Magnetic moments of Co2Zn2Nb2O9 (P-3c1)

The starting structure is that of Mn2Zn2Nb2O9 (P3c1), with Mn replaced by Co.

Method
VASP relaxed the atoms and the lattice in PBE+U, with PBE PAW potentials (O, Co, Zn, Nb_pv), a 520 eV cutoff, Gaussian smearing of 0.05 eV, U = 3.32 eV on Co d and 5×5×2 k-points along the computed cell's own vectors. r2SCAN was run once at that geometry, with no U, from the same starting spins. The spins are collinear and spin–orbit coupling is left out, so no moment has an orbital part. An atom's moment is the part within a sphere round it, so the atoms' moments needn't add up to the cell's. In a test, such moments on V to Ni lay typically 0.2 to 0.4 μB from measured ordered moments. In a test, a search of spin orders like the one below ended with antiparallel spins for three in four known antiferromagnets, and with parallel ones for seven in eight ferromagnets.

Computing times, on virtual CPUs of a shared Intel Xeon server
Method | k-points | Work | Runs | Total CPU time
PBE+U (VASP) | 5×5×2 | 1 cell of 30 atoms, relaxed | 4 | 3.3 h
r2SCAN (VASP) | 5×5×2 | 1 cell of 30 atoms, fixed geometry | 1 | 2.2 h
A total includes any relaxation, mostly from another method's geometry, and further runs for band edges, spin states, other properties or references, whose cells and meshes can differ.

The PBE+U formation energy is against the pure elements, each relaxed by the same method but with no U on Co. It includes the fitted corrections of Wang et al. (2021) that the Materials Project uses: −0.687 eV for each O and −1.638 eV for each Co. In a test on known compounds, such values lay typically 0.05 eV per atom from measured enthalpies, and over 0.18 in one case of ten. It doesn't show whether the crystal is stable against other compounds.

Results
Property | Method and value
Net spin moment of the 30-atom cell | PBE+U gives 12.00 μB, r2SCAN gives 12.00 μB
Formation energy | PBE+U gives −2.223 eV/atom
Volume | PBE+U gives 11.42 Å³ per atom

In PBE+U the state given has parallel spins, and a gap at the computed k-points. Its spins started with sizes of 4 μB on Co and 0.6 μB on Nb. The crystal was first relaxed from a start with parallel spins, and two other patterns of signs were then tried at that geometry. The first state is the one given. The nearest other had antiparallel spins that cancel, and lay 756 meV per atom of Co above it. An order that wasn't tried may lie lower. The relaxation kept the symmetry of the atoms and their starting spins. Any distortions of under 0.02 Å were then averaged out. The crystal started in the space group P3c1 and ended in P-3c1.

Structure
The crystal is trigonal (P-3c1). Its 30-atom cell in JSON:
{"lattice_angstrom": [[5.2522, 0.0, 0.0], [-2.6261, 4.5485, 0.0], [0.0, 0.0, 14.3379]], "species": ["O", "O", "O", "O", "O", "O", "O", "O", "O", "O", "O", "O", "O", "O", "O", "O", "O", "O", "Co", "Co", "Co", "Co", "Zn", "Zn", "Zn", "Zn", "Nb", "Nb", "Nb", "Nb"], "fractional": [[0.6786, 0.6608, 0.5853], [0.0, 0.7144, 0.753], [0.6608, 0.9822, 0.4207], [0.3214, 0.3392, 0.4207], [0.9822, 0.3214, 0.5853], [0.7144, 0.7144, 0.253], [0.0178, 0.3392, 0.9207], [0.3392, 0.0178, 0.5853], [0.3392, 0.3214, 0.0853], [0.0178, 0.6786, 0.4207], [0.6608, 0.6786, 0.9207], [0.6786, 0.0178, 0.0853], [0.7144, 0.0, 0.753], [0.2856, 0.2856, 0.753], [0.2856, 0.0, 0.253], [0.9822, 0.6608, 0.0853], [0.0, 0.2856, 0.253], [0.3214, 0.9822, 0.9207], [0.3333, 0.6667, 0.0135], [0.3333, 0.6667, 0.5135], [0.6667, 0.3333, 0.9925], [0.6667, 0.3333, 0.4925], [0.6667, 0.3333, 0.7111], [0.3333, 0.6667, 0.2949], [0.3333, 0.6667, 0.7949], [0.6667, 0.3333, 0.2111], [0.0, 0.0, 0.6409], [0.0, 0.0, 0.1409], [0.0, 0.0, 0.8651], [0.0, 0.0, 0.3651]]}

Spin moments in μB, in the same order of atoms:
PBE+U: 0.04 0.00 0.04 0.04 0.04 0.00 0.04 0.04 0.04 0.04 0.04 0.04 0.00 0.00 0.00 0.04 0.00 0.04 2.72 2.72 2.72 2.72 0.00 0.00 0.00 0.00 0.09 0.09 0.09 0.09
r2SCAN: 0.08 0.01 0.08 0.08 0.08 0.01 0.08 0.08 0.08 0.08 0.08 0.08 0.01 0.01 0.01 0.08 0.01 0.08 2.67 2.67 2.67 2.67 0.00 0.00 0.00 0.00 0.06 0.06 0.06 0.06